Relaxed structures: TiHf2NbO8

In TiHf2NbO8, every Nb atom was replaced by V or Ta. Each began in the structure of TiHf2NbO8, and the atoms and the lattice relaxed within its symmetry.

TiHf2VO8 (P2), held on the lattice of TiHf2NbO8, spin-polarized, relaxed in PBEsol (VASP):
{"group": "P2", "cell": {"a": 5.555, "b": 5.558, "c": 5.755, "beta": 118.54}, "sites": [["Hf", "1a", 0, 0.0005, 0], ["Hf", "1d", 0.5, 0.7464, 0.5], ["O", "2e", 0.1995, 0.0083, 0.4123], ["O", "2e", 0.2118, 0.2622, 0.9088], ["O", "2e", 0.295, 0.491, 0.6022], ["O", "2e", 0.3, 0.7418, 0.0846], ["Ti", "1b", 0, 0.2571, 0.5], ["V", "1c", 0.5, 0.4895, 0]]}
